Trigonal CsPbTlBr6 from first principles

The starting structure is a calculated one from the Alexandria database (agm005085454).

Method
Structure relaxed by r2SCAN in our DFT code. Also run on that structure: the hybrid HSEsol+SOC (our DFT code). Relaxed separately: the hybrid HSE06 (our DFT code) and PBEsol (our DFT code).

Computing times, on virtual CPUs of a shared AMD EPYC server
Method | k-points | One run
r2SCAN (our DFT code) | 4×4×4 | 61 s on 1 CPU
r2SCAN (VASP) | 4×4×4 | not given
PBEsol (our DFT code) | 4×4×4 | 30 s on 1 CPU
r2SCAN+rVV10 (our DFT code) | 4×4×4 | 34 s on 1 CPU
HSE06 (our DFT code) | 4×4×4 | 54 s on 4 CPUs
HSEsol+SOC (our DFT code) | 2×2×2 | 1.7 min on 2 CPUs
One run is the wall time to compute the 9-atom cell from scratch, at fixed geometry with those k-points, plus any analysis of its bands, orbitals and charges, which differs between methods.

The formation energy's elemental references include the Br2 molecule. HSEsol is HSE06's screened hybrid on PBEsol in place of PBE.

Structure
data_CsPbTlBr6
_symmetry_space_group_name_H-M 'P312'
_symmetry_Int_Tables_number 149
_cell_length_a 7.583
_cell_length_b 7.583
_cell_length_c 7.919
_cell_angle_alpha 90
_cell_angle_beta 90
_cell_angle_gamma 120
loop_
_atom_site_label
_atom_site_fract_x
_atom_site_fract_y
_atom_site_fract_z
Br1 0.0261 0.3835 0.2928
Cs1 0 0 0
Tl1 0.3333 0.6667 0.5
Pb1 0.6667 0.3333 0.5

Cs has 6 Br at 3.65 Å; Tl has 6 Br at 2.78 Å; Pb has 6 Br at 3.04 Å.

Stability
At 0 K, PBEsol finds a vibration that is very soft or unstable.

Properties
Property | r2SCAN | HSE06 | PBEsol | HSEsol+SOC
Band gap (eV) | 1.75 | 2.42 | 1.45 | 2.20
Formation energy (eV/atom) | −1.205 | −1.086 | −1.063 | n/a
Volume per atom (Å³) | 43.81 | 44.48 | 42.32 | n/a
Bulk modulus (GPa) | n/a | n/a | 10 | n/a
Harmonic-mean electron mass (m_e) | 1.432 | n/a | 1.212 | n/a
Shear modulus (GPa) | n/a | n/a | 3 | n/a

In r2SCAN the gap is indirect; the valence edge is mainly Br p; the conduction edge is mainly Br p and Tl s.